Mg3ZnSi2S8 (R-3m)

This crystal was derived from Mg2SiO4 (Fd-3m) by replacing O by S, then replacing 25% of the Mg by Zn in an ordered pattern.

Structure relaxed by r2SCAN in our DFT code. Also run on that structure: the hybrid HSE06 (VASP). Relaxed separately: PBEsol (our DFT code).

Computing times, on virtual CPUs of a shared AMD EPYC server
Method | k-points | One run
r2SCAN (our DFT code) | 4×4×4 | 25 s on 1 CPU
PBEsol (our DFT code) | 4×4×4 | 22 s on 1 CPU
r2SCAN (our DFT code, second run) | 4×4×4 | 20 s on 1 CPU
HSE06 (VASP) | 3×3×3 | not given
One run is the wall time to compute the 14-atom cell from scratch, at fixed geometry with those k-points, plus any analysis of its bands, orbitals and charges, which differs between methods.

The formation energy's elemental references include the S8 molecule.

Band gap (eV): r2SCAN gives 1.31, HSE06 gives 1.91, PBEsol gives 0.79
Formation energy (eV/atom): r2SCAN gives −1.072, PBEsol gives −0.927
Volume per atom (Å³): r2SCAN gives 18.53, PBEsol gives 18.30
Mean static permittivity: r2SCAN gives 16.3
Bulk modulus (GPa): PBEsol gives 84
Harmonic-mean electron mass (m_e): r2SCAN gives 0.237, PBEsol gives 0.203

In r2SCAN the gap is direct; the valence edge is mainly S p; the conduction edge is mainly Si s, Zn s and S s.

At 0 K, r2SCAN finds no imaginary vibration at the zone centre.

The crystal is trigonal (R-3m). Its primitive cell in fractional coordinates:
a, b, c = 7.169, 7.169, 7.169 Å; α, β, γ = 59.81°, 59.81°, 59.81°
S 0.8774 0.8774 0.8774
S 0.3726 0.3726 0.3726
S 0.8795 0.3751 0.3751
S 0.3705 0.8749 0.8749
S 0.8749 0.8749 0.3705
S 0.3751 0.3751 0.8795
S 0.3751 0.8795 0.3751
S 0.8749 0.3705 0.8749
Zn 0.625 0.625 0.625
Mg 0.125 0.625 0.625
Mg 0.625 0.625 0.125
Mg 0.625 0.125 0.625
Si 0.9997 0.9997 0.9997
Si 0.2503 0.2503 0.2503

Mg has 6 S at 2.55 to 2.56 Å; Zn has 6 S at 2.53 Å; Si has 4 S at 2.15 to 2.17 Å.